Relaxed structures: CoGaGe

In CoGaGe, every Co atom was replaced by Fe, Ru or Ir. Each began in the structure of CoGaGe, and the atoms and the lattice relaxed within its symmetry.

CoGaGe (F-43m), relaxed in LDA (VASP):
{"group": "F-43m", "cell": {"a": 5.521}, "sites": [["Co", "4a", 0, 0, 0], ["Ga", "4c", 0.25, 0.25, 0.25], ["Ge", "4d", 0.25, 0.25, 0.75]]}

CoGaGe (F-43m), relaxed in SCAN (GPAW):
{"group": "F-43m", "cell": {"a": 5.565}, "sites": [["Co", "4a", 0, 0, 0], ["Ga", "4c", 0.25, 0.25, 0.25], ["Ge", "4d", 0.25, 0.25, 0.75]]}

FeGaGe (F-43m), relaxed in PBEsol (our DFT code):
{"group": "F-43m", "cell": {"a": 5.593}, "sites": [["Fe", "4a", 0, 0, 0], ["Ga", "4c", 0.25, 0.25, 0.25], ["Ge", "4d", 0.25, 0.25, 0.75]]}

FeGaGe (F-43m), relaxed in vdW-DF3-opt2 (Quantum ESPRESSO):
{"group": "F-43m", "cell": {"a": 5.626}, "sites": [["Fe", "4a", 0, 0, 0], ["Ga", "4c", 0.25, 0.25, 0.25], ["Ge", "4d", 0.25, 0.25, 0.75]]}

FeGaGe (F-43m), relaxed in SCAN (GPAW):
{"group": "F-43m", "cell": {"a": 5.591}, "sites": [["Fe", "4a", 0, 0, 0], ["Ga", "4c", 0.25, 0.25, 0.25], ["Ge", "4d", 0.25, 0.25, 0.75]]}

FeGaGe (F-43m), relaxed in HSE06 (our DFT code):
{"group": "F-43m", "cell": {"a": 5.597}, "sites": [["Fe", "4a", 0, 0, 0], ["Ga", "4c", 0.25, 0.25, 0.25], ["Ge", "4d", 0.25, 0.25, 0.75]]}

FeGaGe (F-43m), relaxed in HISS (our DFT code):
{"group": "F-43m", "cell": {"a": 5.583}, "sites": [["Fe", "4a", 0, 0, 0], ["Ga", "4c", 0.25, 0.25, 0.25], ["Ge", "4d", 0.25, 0.25, 0.75]]}

RuGaGe (F-43m), unstable to distortion according to a learned potential, relaxed in vdW-DF3-opt2 (Quantum ESPRESSO):
{"group": "F-43m", "cell": {"a": 5.873}, "sites": [["Ga", "4c", 0.25, 0.25, 0.25], ["Ge", "4d", 0.25, 0.25, 0.75], ["Ru", "4a", 0, 0, 0]]}

RuGaGe (F-43m), unstable to distortion according to a learned potential, relaxed in SCAN (GPAW):
{"group": "F-43m", "cell": {"a": 5.811}, "sites": [["Ga", "4c", 0.25, 0.25, 0.25], ["Ge", "4d", 0.25, 0.25, 0.75], ["Ru", "4a", 0, 0, 0]]}

IrGaGe (F-43m), relaxed in PBEsol (our DFT code):
{"group": "F-43m", "cell": {"a": 5.89}, "sites": [["Ga", "4c", 0.25, 0.25, 0.25], ["Ge", "4d", 0.25, 0.25, 0.75], ["Ir", "4a", 0, 0, 0]]}

IrGaGe (F-43m), relaxed in LDA (VASP):
{"group": "F-43m", "cell": {"a": 5.858}, "sites": [["Ga", "4c", 0.25, 0.25, 0.25], ["Ge", "4d", 0.25, 0.25, 0.75], ["Ir", "4a", 0, 0, 0]]}

IrGaGe (F-43m), relaxed in vdW-DF3-opt2 (Quantum ESPRESSO):
{"group": "F-43m", "cell": {"a": 5.93}, "sites": [["Ga", "4c", 0.25, 0.25, 0.25], ["Ge", "4d", 0.25, 0.25, 0.75], ["Ir", "4a", 0, 0, 0]]}

IrGaGe (F-43m), relaxed in SCAN (GPAW):
{"group": "F-43m", "cell": {"a": 5.841}, "sites": [["Ga", "4c", 0.25, 0.25, 0.25], ["Ge", "4d", 0.25, 0.25, 0.75], ["Ir", "4a", 0, 0, 0]]}

IrGaGe (F-43m), relaxed in HSE06 (our DFT code):
{"group": "F-43m", "cell": {"a": 5.884}, "sites": [["Ga", "4c", 0.25, 0.25, 0.25], ["Ge", "4d", 0.25, 0.25, 0.75], ["Ir", "4a", 0, 0, 0]]}

IrGaGe (F-43m), relaxed in HISS (our DFT code):
{"group": "F-43m", "cell": {"a": 5.854}, "sites": [["Ga", "4c", 0.25, 0.25, 0.25], ["Ge", "4d", 0.25, 0.25, 0.75], ["Ir", "4a", 0, 0, 0]]}

IrGaGe (F-43m), held on the lattice of CoGaGe, relaxed in r2SCAN (our DFT code):
{"group": "F-43m", "cell": {"a": 5.586}, "sites": [["Ga", "4c", 0.25, 0.25, 0.25], ["Ge", "4d", 0.25, 0.25, 0.75], ["Ir", "4a", 0, 0, 0]]}

IrGaGe (F-43m), held on the lattice of CoGaGe, relaxed in PBEsol (our DFT code):
{"group": "F-43m", "cell": {"a": 5.572}, "sites": [["Ga", "4c", 0.25, 0.25, 0.25], ["Ge", "4d", 0.25, 0.25, 0.75], ["Ir", "4a", 0, 0, 0]]}

IrGaGe (F-43m), held on the lattice of CoGaGe, relaxed in vdW-DF3-opt2 (Quantum ESPRESSO):
{"group": "F-43m", "cell": {"a": 5.602}, "sites": [["Ga", "4c", 0.25, 0.25, 0.25], ["Ge", "4d", 0.25, 0.25, 0.75], ["Ir", "4a", 0, 0, 0]]}

IrGaGe (F-43m), held on the lattice of CoGaGe, relaxed in SCAN (GPAW):
{"group": "F-43m", "cell": {"a": 5.565}, "sites": [["Ga", "4c", 0.25, 0.25, 0.25], ["Ge", "4d", 0.25, 0.25, 0.75], ["Ir", "4a", 0, 0, 0]]}

IrGaGe (F-43m), held on the lattice of CoGaGe, relaxed in HSE06 (our DFT code):
{"group": "F-43m", "cell": {"a": 5.573}, "sites": [["Ga", "4c", 0.25, 0.25, 0.25], ["Ge", "4d", 0.25, 0.25, 0.75], ["Ir", "4a", 0, 0, 0]]}

IrGaGe (F-43m), held on the lattice of CoGaGe, relaxed in HISS (our DFT code):
{"group": "F-43m", "cell": {"a": 5.535}, "sites": [["Ga", "4c", 0.25, 0.25, 0.25], ["Ge", "4d", 0.25, 0.25, 0.75], ["Ir", "4a", 0, 0, 0]]}
